Crystal record: Mg2Co3Ga (R-3m)

The starting structure is a calculated one from the Alexandria database (agm005684141).

How was it computed?
The geometry is from r2SCAN (our DFT code, 500 eV cutoff) under symmetry constraints. Values from the hybrid HSE06 (our DFT code) and PBEsol (our DFT code) follow a separate relaxation.

Computing times, on virtual CPUs of a shared AMD EPYC server
Method | k-points | One run
r2SCAN (our DFT code) | 10×10×10 | 92 s on 1 CPU
PBEsol (our DFT code) | 10×10×10 | 71 s on 1 CPU
MS-PBEl (VASP) | 10×10×10 | not given
TPSS (VASP) | 10×10×10 | not given
HSE06 (our DFT code) | 8×8×8 | 64 s on 12 CPUs
PBEsol+DMFT (w2dynamics) | 10×10×10 | not given
One run is the wall time to compute the 6-atom cell from scratch, at fixed geometry with those k-points, plus any analysis of its bands, orbitals and charges, which differs between methods. DMFT's k-points and times are for primitive cells, which can have fewer atoms, and one run covers its bands and all the iterations of its loop.

r2SCAN tends to overstate a metal's moments. HSE06 tends to make a metal's bands too wide and its moments too large, so a GGA is often nearer to measurement. The density of states is a broadened average over interpolated bands, and can be 20% or more from the value at the Fermi level itself. Bulk Mg2Co3Ga was computed with parallel spins. At its relaxed geometry under PBEsol, one antiparallel start ends within 15 meV per magnetic atom, so the true order is left open. That test may not hold for r2SCAN, which finds much larger moments.

Where are the atoms?
The crystal is trigonal (R-3m). Its primitive cell in POSCAR format:
Mg2Co3Ga
1.0
2.4482 1.4135 4.023
-2.4482 1.4135 4.023
0 -2.8269 4.023
Mg Co Ga
2 3 1
Direct
0.3795 0.3795 0.3795
0.6205 0.6205 0.6205
0 0 0.5
0.5 0 0
0 0.5 0
0 0 0

What does the calculation predict?
Property | r2SCAN | HSE06 | PBEsol
Formation energy (eV/atom) | −0.156 | n/a | −0.128
Spin moment per atom (μB) | 0.70 | 0.97 | 0.60
Volume per atom (Å³) | 13.92 | n/a | 13.48
Bulk modulus (GPa) | 117 | n/a | 125
Density of states at E_F (states/eV per atom) | 0.33 | 0.20 | 0.90

It has no band gap in r2SCAN, and the states at the Fermi level are mainly Co d. It has none in HSE06 either. r2SCAN-L in the program VASP has no result, as it failed a test of convergence. Dynamical mean-field theory (PBEsol+DMFT in w2dynamics; U = 7.3 eV and J = 0.88 eV on Co d) describes the paramagnet at 600 K. Such results depend on U and J. The paramagnet is a Fermi liquid. It has a mass enhancement of 2.4 and unscreened d moments of up to 0.7 μB.

What is known of its stability?
At 0 K, PBEsol finds no imaginary vibration at the zone centre.